Tetragonal InAl4Sb4As from first principles

InAl4Sb4As was derived from GaAl4P4As (I-4; itself made from AlP by substitution) by replacing Ga by In, then replacing P by Sb.

How was it computed?
Structure relaxed by r2SCAN in the program VASP. Relaxed separately: the hybrid HSE06 (VASP) and PBEsol (VASP).

Computing times, on virtual CPUs of a shared Intel Xeon server
Method | k-points | One run
r2SCAN (VASP) | 5×5×5 | not given
r2SCAN (GPAW) | 5×5×5 | 4.7 min on 8 CPUs
PBEsol (VASP) | 5×5×5 | not given
v2-sregTM (VASP) | 5×5×5 | not given
rSCAN (GPAW) | 5×5×5 | 4.3 min on 8 CPUs
RS-DDH (VASP) | 3×3×3 | not given
HSE06 (VASP) | 3×3×3 | not given
One run is the wall time to compute the 10-atom cell from scratch, at fixed geometry with those k-points, plus any analysis of its bands, orbitals and charges, which differs between methods. One run of RS-DDH (VASP) leaves out the run for its permittivity. Semilocal runs correct the energies, forces and stresses of HSE06 (VASP) for a coarse k-mesh, and a single run's time leaves them out.

Spin-orbit coupling is left out of the properties listed below, though the crystal holds Sb. The HSE06 k-mesh is coarse, which can put its gap about 0.05 eV off.

Where are the atoms?
The crystal is tetragonal (I-4). Its primitive cell in fractional coordinates:
a, b, c = 7.525, 7.525, 7.525 Å; α, β, γ = 99.61°, 99.61°, 131.76°
Al 0.5463 0.6396 0.718
Al 0.1717 0.4537 0.0933
Al 0.3604 0.0785 0.9067
Al 0.9215 0.8283 0.282
Sb 0.1192 0.3016 0.3942
Sb 0.6984 0.0926 0.8176
Sb 0.275 0.8808 0.1824
Sb 0.9074 0.725 0.6058
In 0.75 0.25 0.5
As 0.5 0.5 0

What does the calculation predict?
Property | Method and value
Band gap (eV) | r2SCAN gives 1.52, HSE06 gives 1.81, PBEsol gives 1.10
Formation energy (eV/atom) | r2SCAN gives −0.311, HSE06 gives −0.326, PBEsol gives −0.155
Volume per atom (Å³) | r2SCAN gives 29.01, HSE06 gives 28.86, PBEsol gives 28.79
Bulk modulus (GPa) | r2SCAN gives 57, PBEsol gives 55

In r2SCAN the gap is indirect; the valence edge is mainly Sb p.

What is known of its stability?
At 0 K, PBEsol finds no imaginary vibration at the zone centre.